Orthorhombic SrMgZn2H8 from first principles

This crystal was modelled from SrMgZn2F8 (Cmmm) by replacing F by H.

We optimised the atoms and lattice with plane-wave HSE06 in our DFT code, keeping the symmetry. For comparison we relaxed it with r2SCAN (our DFT code) and the machine-learned potential PET-MAD-S 1.6+D3(BJ).

Computing times, on virtual CPUs of a shared AMD EPYC server
Method | k-points | One run
HSE06 (our DFT code) | 5×5×4 | 27 s on 2 CPUs
r2SCAN (our DFT code) | 5×5×4 | 27 s on 1 CPU
mBEEF (VASP) | 5×5×4 | not given
GLLB-SC (GPAW) | 5×5×4 | not given
DD-RSH-CAM (VASP) | 3×3×2 | not given
PET-MAD-S 1.6+D3(BJ) | n/a | under 1 s on 1 CPU
One run is the wall time to compute the 12-atom cell from scratch, at fixed geometry with those k-points, plus any analysis of its bands, orbitals and charges, which differs between methods. One run of DD-RSH-CAM (VASP) leaves out the run for its permittivity.

A machine-learned potential finds that this structure, once disturbed, distorts and gains at least 127 meV per atom.

The crystal is orthorhombic (Cmmm). Its primitive cell in fractional coordinates:
a, b, c = 4.495, 4.495, 6.711 Å; α, β, γ = 90°, 90°, 98.61°
H 0.6565 0.3435 0
H 0.3435 0.6565 0
H 0.6957 0.3043 0.5
H 0.3043 0.6957 0.5
H 0.2171 0.2171 0.2877
H 0.7829 0.7829 0.7123
H 0.7829 0.7829 0.2877
H 0.2171 0.2171 0.7123
Mg 0 0 0.5
Zn 0.5 0.5 0.2798
Zn 0.5 0.5 0.7202
Sr 0 0 0

At 0 K, HSE06 finds it unstable, with imaginary vibration at the zone centre (down to 509i cm⁻¹).

Property | HSE06 | r2SCAN | PET-MAD-S 1.6+D3(BJ)
Band gap (eV) | 1.53 | 0.96 | n/a
Formation energy (eV/atom) | −0.043 | −0.073 | −0.082
Volume per atom (Å³) | 11.17 | 11.00 | 10.60
Harmonic-mean electron mass (m_e) | n/a | 0.323 | n/a
Harmonic-mean hole mass (m_e) | n/a | 0.53 | n/a

In HSE06 the gap is indirect. GLLB-SC in the program GPAW disagrees on the band gap, giving 2.46 eV. PBEsol in our DFT code disagrees on the band gap, giving 0.25 eV.